Monoclinic Be2ZnCdS4 from first principles

This crystal was derived from BeZnSe2 (Pmn21) by replacing 50% of the Zn by Cd in an ordered pattern, then replacing Se by S.

r2SCAN: meta-GGA DFT (our DFT code), gave the structure
HSE06: hybrid DFT (VASP), at the r2SCAN geometry
PBEsol: plane-wave DFT (our DFT code), relaxed for itself

Computing times, on virtual CPUs of a shared AMD EPYC server
Method | k-points | One run
r2SCAN (our DFT code) | 7×4×5 | 61 s on 1 CPU
PBEsol (our DFT code) | 7×4×5 | 35 s on 1 CPU
HSE06 (VASP) | 4×2×3 | not given
sX-LDA (VASP) | 4×2×3 | not given
HSE06+BSE (VASP) | 9×4×6 | not given
One run is the wall time to compute the 8-atom cell from scratch, at fixed geometry with those k-points, plus any analysis of its bands, orbitals and charges, which differs between methods. The time of a method with +BSE in its name includes its semilocal bands and screening, but not the run whose gap it borrows.

The formation energy's elemental references include the S8 molecule.

Property | Method and value
Band gap (eV) | r2SCAN gives 2.90, HSE06 gives 3.52, PBEsol gives 2.36
Formation energy (eV/atom) | r2SCAN gives −1.021, PBEsol gives −0.875
Volume per atom (Å³) | r2SCAN gives 17.99, PBEsol gives 17.59
Mean static permittivity | r2SCAN gives 8.5, PBEsol gives 8.8
Bulk modulus (GPa) | PBEsol gives 80
Harmonic-mean electron mass (m_e) | r2SCAN gives 0.347, PBEsol gives 0.324

In r2SCAN the gap is nearly direct; the valence edge is mainly S p. Excitons were added by the Bethe-Salpeter equation (HSE06+BSE, in VASP), on r2SCAN bands moved rigidly to the gap of HSE06. The equation's k-mesh and limited bands can put its refractive index 5% off, or 10% near the absorption edge. HSE06's gap is often 1 to 3 eV too narrow in a wide-gap crystal, and about 1 eV in a thin film, which puts the excitons too low by as much, and an index up to 15% too high. In HSE06+BSE, the mean refractive index at 589 nm is 2.53.

At 0 K, r2SCAN finds no imaginary vibration at the zone centre.

The crystal is monoclinic (Pm). Its primitive cell in JSON:
{"lattice_angstrom": [[3.6628, 0.0, 0.0], [0.0, 7.5028, -0.0026], [0.0, -0.0018, 5.2369]], "species": ["Be", "Be", "Cd", "Zn", "S", "S", "S", "S"], "fractional": [[0.0, 0.6153, 0.9924], [0.5, 0.3922, 0.4955], [0.0, 0.1385, 0.9931], [0.5, 0.8537, 0.4986], [0.0, 0.4094, 0.7177], [0.5, 0.606, 0.2215], [0.0, 0.845, 0.768], [0.5, 0.1398, 0.3185]]}

Be has 4 S at 2.09 to 2.19 Å; Zn has 4 S at 2.31 to 2.36 Å; Cd has 4 S at 2.49 to 2.50 Å.